Cubic Co2RuSi from first principles

This crystal was derived from Co2FeSi (Fm-3m) by replacing Fe by Ru.

Quantum ESPRESSO relaxed the cell in PBEsol, with GBRV 1.5 ultrasoft PBEsol pseudopotentials, cutoffs of 40 Ry for the orbitals and 320 Ry for the density, and Gaussian smearing of 0.1 eV. A copy was also relaxed with the machine-learned potential MACE-MPA-0 and LAK (VASP).

Computing times, on virtual CPUs of a shared server
Method | k-points | One run
PBEsol (Quantum ESPRESSO) | 11×11×11 | 2.7 min on 1 CPU
LAK (VASP) | 11×11×11 | not given
MACE-MPA-0 | n/a | under 1 s on 1 CPU
One run is the wall time to compute the 4-atom cell from scratch, at fixed geometry with those k-points, plus any analysis of its bands, orbitals and charges, which differs between methods.

A machine-learned potential finds that this structure, once disturbed, distorts and gains at least 170 meV per atom. The density of states is a broadened average over interpolated bands, and can be 20% or more from the value at the Fermi level itself. Bulk Co2RuSi was computed with parallel spins. At its relaxed geometry under PBEsol, one antiparallel start ends about 70 meV per magnetic atom higher, and no other order was tried.

The crystal is cubic (Fm-3m). Its primitive cell in JSON:
{"lattice_angstrom": [[0.0, 2.8499, 2.8499], [2.8499, 0.0, 2.8499], [2.8499, 2.8499, 0.0]], "species": ["Si", "Ru", "Co", "Co"], "fractional": [[0.5, 0.5, 0.5], [0.0, 0.0, 0.0], [0.75, 0.75, 0.75], [0.25, 0.25, 0.25]]}

At 0 K, PBEsol finds it unstable against strain.

Property | Method and value
Formation energy (eV/atom) | PBEsol gives −0.042, MACE-MPA-0 gives −0.005
Spin moment per atom (μB) | PBEsol gives 0.97, LAK gives 1.37
Volume per atom (Å³) | PBEsol gives 11.57, MACE-MPA-0 gives 11.93
Density of states at E_F (states/eV per atom) | PBEsol gives 1.27, LAK gives 0.42

It has no band gap in PBEsol, and the states at the Fermi level are mainly Co d and Ru d. In VASP, PBEsol gives a density of states at E_F of 1.38 states/eV per atom. All-electron LDA in the program FLEUR disagrees on the density of states at E_F, giving 1.62 states/eV per atom.